Computed properties of CdHgZn4Se2Te4 (C2)

This crystal was built from HgZn2SeTe2 (Imm2; itself made from ZnTe by substitution) by replacing 50% of the Hg by Cd in an ordered pattern.

We optimised the atoms and lattice with plane-wave HSE06 in our DFT code, keeping the symmetry. For comparison we relaxed it with r2SCAN (our DFT code) and the machine-learned potential MACE-MPA-0.

Computing times, on virtual CPUs of a shared AMD EPYC server
Method | k-points | One run
HSE06 (our DFT code) | 3×3×3 | 3.5 min on 2 CPUs
r2SCAN (our DFT code) | 4×4×4 | 2.9 min on 1 CPU
GLLB-SC (GPAW) | 4×4×4 | not given
TASK (GPAW) | 4×4×4 | not given
ωB97X (VASP) | 2×2×2 | not given
MACE-MPA-0 | n/a | under 1 s on 1 CPU
One run is the wall time to compute the 12-atom cell from scratch, at fixed geometry with those k-points, plus any analysis of its bands, orbitals and charges, which differs between methods. Semilocal runs correct the energies, forces and stresses of HSE06 (our DFT code) for a coarse k-mesh, and a single run's time leaves them out.

Spin-orbit coupling is left out of the properties listed below, though the crystal holds Hg and Te. The HSE06 k-mesh is coarse, which can put its gap about 0.05 eV off.

The crystal is monoclinic (C2). Its primitive cell in extended XYZ format, in Å:
12
Lattice="4.3521 0 -4.3239 -4.352 0 -4.3238 -2.176 9.2428 -2.1619" pbc="T T T"
Zn -2.176 6.227 -6.486
Zn -2.176 6.223 -2.162
Zn -4.352 3.155 -4.324
Zn 0 3.159 -4.324
Se -2.186 7.532 -8.648
Se -2.166 7.532 -4.323
Te -0.002 4.7 -6.488
Te -4.35 4.7 -6.484
Te 2.175 1.638 -4.352
Te -2.175 1.638 -4.296
Cd -4.352 9.049 -4.324
Hg 0 9.144 -4.324

Band gap (eV): HSE06 gives 1.33, r2SCAN gives 0.91
Formation energy (eV/atom): HSE06 gives −0.599, r2SCAN gives −0.551, MACE-MPA-0 gives −0.478
Volume per atom (Å³): HSE06 gives 28.99, r2SCAN gives 28.67, MACE-MPA-0 gives 29.96
Bulk modulus (GPa): MACE-MPA-0 gives 44

In HSE06 the gap is direct in this ordered cell. ωB97X typically makes a semiconductor's gap 4.2 eV too wide. The hybrid ωB97X in the program VASP disagrees on the band gap, giving 5.46 eV. LDA in the program Quantum ESPRESSO disagrees on the band gap, giving 0.21 eV.

At 0 K, HSE06 finds no imaginary vibration at the zone centre.